Relaxed structures: MgCd2Zn2Te5

The amount of As in MgCd2Zn2Te5 was varied, by putting it in place of one Te atom (site 5 of 5) in cells of 20 and 10 atoms. In each cell the atoms and the lattice relaxed.

As substituting for Te (site 5 of 5) in MgCd2Zn2Te5 (Imm2), 10% As, relaxed in PBEsol (VASP):
20
Lattice="-4.389 -4.3732 0 -4.3901 4.3743 0 2.1945 2.1866 -15.9677" pbc="T T T"
Te -4.39 2.187 -14.639
Te 0 2.187 -14.635
Cd -4.406 0.003 -12.904
Cd -4.373 4.372 -12.904
Te -2.195 0 -11.192
Te -2.195 4.374 -11.164
Mg -2.207 -2.175 -9.487
Mg -2.182 2.176 -9.487
Te -4.389 -2.186 -7.777
Te -4.39 2.187 -7.81
Zn -4.394 0.02 -6.298
Zn -4.386 4.354 -6.298
Te -6.584 0.001 -4.829
Te -2.195 0 -4.836
Cd -2.354 -2.184 -3.065
Cd -2.036 2.184 -3.065
As -4.389 -2.186 -1.465
Te -4.39 2.187 -1.508
Zn -4.39 -4.239 -0.173
Zn -4.389 -0.134 -0.173

As substituting for Te (site 5 of 5) in MgCd2Zn2Te5 (Imm2), 20% As, relaxed in PBEsol (VASP):
10
Lattice="-4.3327 0 0 0 -4.3311 0 2.1664 -2.1655 15.9379" pbc="T T T"
Te -2.166 -4.331 1.25
Cd -2.166 -2.166 3.005
Te 0 -2.166 4.755
Mg 0 -4.331 6.468
Te -2.166 -4.331 8.187
Zn -2.166 -2.166 9.699
Te 0 -2.166 11.188
Cd 0 -4.331 12.995
As -2.166 -4.331 14.474
Zn -2.166 -2.166 15.637
